Relaxed structures: Sr2Pd2Ag

In Sr2Pd2Ag, a fraction x of the Sr atoms was replaced by Ba. Every composition used one cell of 10 atoms with 4 of these sites, and the atoms and the lattice relaxed.

Sr2Pd2Ag (C2/m), relaxed in r2SCAN (our DFT code):
{"group": "C2/m", "cell": {"a": 7.462, "b": 9.011, "c": 4.63, "beta": 128.31}, "sites": [["Ag", "2c", 0, 0, 0.5], ["Pd", "4i", 0.2368, 0.5, 0.7369], ["Sr", "4g", 0, 0.3, 0]]}

Sr2Pd2Ag (C2/m), relaxed in PBEsol (our DFT code):
{"group": "C2/m", "cell": {"a": 7.353, "b": 8.943, "c": 4.6, "beta": 128.71}, "sites": [["Ag", "2c", 0, 0, 0.5], ["Pd", "4i", 0.2386, 0.5, 0.7386], ["Sr", "4g", 0, 0.3006, 0]]}

Sr2Pd2Ag (C2/m), relaxed in GAM (VASP):
{"group": "C2/m", "cell": {"a": 7.893, "b": 9.126, "c": 4.722, "beta": 126.68}, "sites": [["Ag", "2c", 0, 0, 0.5], ["Pd", "4i", 0.2272, 0.5, 0.7274], ["Sr", "4g", 0, 0.2935, 0]]}

Sr2Pd2Ag (C2/m), relaxed in r2SCAN+rVV10 (our DFT code):
{"group": "C2/m", "cell": {"a": 7.415, "b": 8.949, "c": 4.609, "beta": 128.38}, "sites": [["Ag", "2c", 0, 0, 0.5], ["Pd", "4i", 0.2371, 0.5, 0.7372], ["Sr", "4g", 0, 0.3, 0]]}

Sr2Pd2Ag (C2/m), relaxed in HSE06 (our DFT code):
{"group": "C2/m", "cell": {"a": 7.562, "b": 9.01, "c": 4.637, "beta": 127.82}, "sites": [["Ag", "2c", 0, 0, 0.5], ["Pd", "4i", 0.2342, 0.5, 0.734], ["Sr", "4g", 0, 0.2986, 0]]}

Sr2Pd2Ag (C2/m), relaxed in AM05 (SIESTA):
{"group": "C2/m", "cell": {"a": 7.373, "b": 8.911, "c": 4.595, "beta": 128.54}, "sites": [["Ag", "2c", 0, 0, 0.5], ["Pd", "4i", 0.2354, 0.5, 0.7354], ["Sr", "4g", 0, 0.2992, 0]]}

BaSr3Pd4Ag2 (C2), relaxed in PBEsol (our DFT code):
{"group": "C2", "cell": {"a": 7.38, "b": 9.045, "c": 7.383, "beta": 102.09}, "sites": [["Ag", "4c", 0.2492, 0.0019, 0.2517], ["Ba", "2a", 0, 0.7003, 0], ["Pd", "4c", 0.1298, 0.4969, 0.3717], ["Pd", "4c", 0.1298, 0.0006, 0.8687], ["Sr", "2a", 0, 0.3021, 0], ["Sr", "2b", 0, 0.1978, 0.5], ["Sr", "2b", 0, 0.801, 0.5]]}

BaSr3Pd4Ag2 (C2), relaxed in GAM (VASP):
{"group": "C2", "cell": {"a": 7.948, "b": 9.255, "c": 7.924, "beta": 105.75}, "sites": [["Ag", "4c", 0.2494, 0.5035, 0.7486], ["Ba", "2a", 0, 0.7058, 0], ["Pd", "4c", 0.1334, 0.0014, 0.8617], ["Pd", "4c", 0.1371, 0.496, 0.367], ["Sr", "2a", 0, 0.2947, 0], ["Sr", "2b", 0, 0.2045, 0.5], ["Sr", "2b", 0, 0.7935, 0.5]]}

BaSr3Pd4Ag2 (C2), relaxed in AM05 (SIESTA):
{"group": "C2", "cell": {"a": 7.406, "b": 9.035, "c": 7.402, "beta": 102.39}, "sites": [["Ag", "4c", 0.2494, 0.0015, 0.2511], ["Ba", "2a", 0, 0.7015, 0], ["Pd", "4c", 0.1309, 0.0016, 0.8659], ["Pd", "4c", 0.1316, 0.4965, 0.371], ["Sr", "2a", 0, 0.3008, 0], ["Sr", "2b", 0, 0.1989, 0.5], ["Sr", "2b", 0, 0.7994, 0.5]]}

BaSrPd2Ag (C2), relaxed in r2SCAN (our DFT code):
{"group": "C2", "cell": {"a": 7.529, "b": 9.255, "c": 4.734, "beta": 128.91}, "sites": [["Ag", "2b", 0, 0.9983, 0.5], ["Ba", "2a", 0, 0.3006, 0], ["Pd", "4c", 0.2414, 0.5018, 0.7413], ["Sr", "2a", 0, 0.6974, 0]]}

BaSrPd2Ag (C2), relaxed in PBEsol (our DFT code):
{"group": "C2", "cell": {"a": 7.41, "b": 9.151, "c": 4.682, "beta": 129.15}, "sites": [["Ag", "2b", 0, 0.998, 0.5], ["Ba", "2a", 0, 0.3007, 0], ["Pd", "4c", 0.242, 0.502, 0.742], ["Sr", "2a", 0, 0.6975, 0]]}

BaSrPd2Ag (C2), relaxed in GAM (VASP):
{"group": "C2", "cell": {"a": 7.983, "b": 9.371, "c": 4.845, "beta": 127.24}, "sites": [["Ag", "2b", 0, 0.0054, 0.5], ["Ba", "2a", 0, 0.7045, 0], ["Pd", "4c", 0.2304, 0.4978, 0.7303], ["Sr", "2a", 0, 0.2944, 0]]}

BaSrPd2Ag (C2), relaxed in r2SCAN+rVV10 (our DFT code):
{"group": "C2", "cell": {"a": 7.476, "b": 9.185, "c": 4.708, "beta": 128.96}, "sites": [["Ag", "2b", 0, 0.9981, 0.5], ["Ba", "2a", 0, 0.3005, 0], ["Pd", "4c", 0.2413, 0.5019, 0.7413], ["Sr", "2a", 0, 0.6977, 0]]}

BaSrPd2Ag (C2), relaxed in HSE06 (our DFT code):
{"group": "C2", "cell": {"a": 7.623, "b": 9.242, "c": 4.752, "beta": 128.53}, "sites": [["Ag", "2b", 0, 0.997, 0.5], ["Ba", "2a", 0, 0.2995, 0], ["Pd", "4c", 0.2392, 0.5023, 0.7393], ["Sr", "2a", 0, 0.6989, 0]]}

BaSrPd2Ag (C2), relaxed in AM05 (SIESTA):
{"group": "C2", "cell": {"a": 7.436, "b": 9.157, "c": 4.687, "beta": 129.06}, "sites": [["Ag", "2b", 0, 0.9986, 0.5], ["Ba", "2a", 0, 0.3, 0], ["Pd", "4c", 0.2392, 0.5014, 0.7392], ["Sr", "2a", 0, 0.6987, 0]]}

Ba3SrPd4Ag2 (C2), relaxed in PBEsol (our DFT code):
{"group": "C2", "cell": {"a": 7.436, "b": 9.245, "c": 7.431, "beta": 100.72}, "sites": [["Ag", "4c", 0.2496, 0.0002, 0.2516], ["Ba", "2a", 0, 0.3021, 0], ["Ba", "2a", 0, 0.6962, 0], ["Ba", "2b", 0, 0.1994, 0.5], ["Pd", "4c", 0.1264, 0.9967, 0.8704], ["Pd", "4c", 0.1286, 0.5018, 0.3742], ["Sr", "2b", 0, 0.8049, 0.5]]}

Ba3SrPd4Ag2 (C2), relaxed in GAM (VASP):
{"group": "C2", "cell": {"a": 8.029, "b": 9.485, "c": 8.005, "beta": 104.14}, "sites": [["Ag", "4c", 0.2495, 0.502, 0.749], ["Ba", "2a", 0, 0.2966, 0], ["Ba", "2a", 0, 0.7021, 0], ["Ba", "2b", 0, 0.2044, 0.5], ["Pd", "4c", 0.1308, 0.9967, 0.8635], ["Pd", "4c", 0.1356, 0.5016, 0.3695], ["Sr", "2b", 0, 0.7963, 0.5]]}

Ba3SrPd4Ag2 (C2), relaxed in AM05 (SIESTA):
{"group": "C2", "cell": {"a": 7.46, "b": 9.274, "c": 7.454, "beta": 101.02}, "sites": [["Ag", "4c", 0.2494, 0.9998, 0.2509], ["Ba", "2a", 0, 0.3012, 0], ["Ba", "2a", 0, 0.697, 0], ["Ba", "2b", 0, 0.1999, 0.5], ["Pd", "4c", 0.1279, 0.9966, 0.8684], ["Pd", "4c", 0.1295, 0.5025, 0.3739], ["Sr", "2b", 0, 0.804, 0.5]]}

Ba2Pd2Ag (C2/m), relaxed in r2SCAN (our DFT code):
{"group": "C2/m", "cell": {"a": 7.591, "b": 9.455, "c": 4.88, "beta": 129.98}, "sites": [["Ag", "2c", 0, 0, 0.5], ["Ba", "4g", 0, 0.3045, 0], ["Pd", "4i", 0.2492, 0.5, 0.7491]]}

Ba2Pd2Ag (C2/m), relaxed in PBEsol (our DFT code):
{"group": "C2/m", "cell": {"a": 7.453, "b": 9.333, "c": 4.802, "beta": 130.07}, "sites": [["Ag", "2c", 0, 0, 0.5], ["Ba", "4g", 0, 0.3038, 0], ["Pd", "4i", 0.2478, 0.5, 0.7482]]}

Ba2Pd2Ag (C2/m), relaxed in GAM (VASP):
{"group": "C2/m", "cell": {"a": 8.04, "b": 9.583, "c": 5.015, "beta": 128.41}, "sites": [["Ag", "2c", 0, 0, 0.5], ["Ba", "4g", 0, 0.298, 0], ["Pd", "4i", 0.2365, 0.5, 0.7367]]}

Ba2Pd2Ag (C2/m), relaxed in r2SCAN+rVV10 (our DFT code):
{"group": "C2/m", "cell": {"a": 7.528, "b": 9.376, "c": 4.852, "beta": 130.09}, "sites": [["Ag", "2c", 0, 0, 0.5], ["Ba", "4g", 0, 0.3043, 0], ["Pd", "4i", 0.2487, 0.5, 0.7485]]}

Ba2Pd2Ag (C2/m), relaxed in HSE06 (our DFT code):
{"group": "C2/m", "cell": {"a": 7.68, "b": 9.438, "c": 4.908, "beta": 129.69}, "sites": [["Ag", "2c", 0, 0, 0.5], ["Ba", "4g", 0, 0.3033, 0], ["Pd", "4i", 0.2476, 0.5, 0.7474]]}

Ba2Pd2Ag (C2/m), relaxed in AM05 (SIESTA):
{"group": "C2/m", "cell": {"a": 7.472, "b": 9.388, "c": 4.795, "beta": 129.84}, "sites": [["Ag", "2c", 0, 0, 0.5], ["Ba", "4g", 0, 0.3031, 0], ["Pd", "4i", 0.2455, 0.5, 0.7458]]}
